Computed properties of La4Zn4Si3Ge (C2)

La4Zn4Si3Ge was modelled from LaZnSi (I-4m2) by replacing 25% of the Si by Ge in an ordered pattern.

We optimised the atoms and lattice with plane-wave PBEsol, keeping the symmetry. For comparison we relaxed it with the hybrid HSE06, the machine-learned potential MACE-MPA-0 and r2SCAN.

Computing times, on virtual CPUs of a shared AMD EPYC server
Method | k-points | One run
PBEsol | 6×6×6 | 2 min on 1 CPU
r2SCAN | 6×6×6 | 2.1 min on 1 CPU
HSE06 | 6×6×6 | 1.9 min on 8 CPUs
MACE-MPA-0 | n/a | under 1 s on 1 CPU
One run is the wall time to compute the 12-atom cell from scratch, at fixed geometry with those k-points, plus any analysis of its bands, orbitals and charges, which differs between methods.

HSE06 tends to make a metal's bands too wide and its moments too large, so a GGA is often nearer to measurement. The density of states is a broadened average over interpolated bands, and can be 20% or more from the value at the Fermi level itself.

Property | PBEsol | HSE06 | MACE-MPA-0 | r2SCAN
Formation energy (eV/atom) | −0.655 | −0.700 | −0.647 | −0.705
Volume per atom (Å³) | 21.73 | 22.62 | 22.69 | 22.55
Bulk modulus (GPa) | 82 | n/a | 69 | n/a
Density of states within 0.4 eV of E_F (states/eV per atom) | 0.55 | 0.42 | n/a | 0.51
Shear modulus (GPa) | 58 | n/a | 50 | n/a
Debye temperature from elasticity (K) | 361 | n/a | 336 | n/a

It has no band gap in PBEsol. It has none in HSE06 either.

At 0 K, PBEsol finds no imaginary vibration at the zone centre, though r2SCAN finds a vibration that is very soft or unstable.

{"space_group": "C2 (No. 5)", "abc_angstrom": [6, 14.487, 5.999], "angles": [90, 90.23, 90], "sites": [["Ge", "2a", 0, 0.0831, 0], ["Si", "2b", 0, 0.5815, 0.5], ["Si", "2a", 0, 0.9155, 0], ["Si", "2b", 0, 0.4179, 0.5], ["Zn", "4c", 0.2495, 0.3346, 0.7494], ["Zn", "4c", 0.2455, 0.6665, 0.2543], ["La", "4c", 0.2492, 0.2504, 0.2498], ["La", "2a", 0, 0.4994, 0], ["La", "2b", 0, 0.9994, 0.5]]}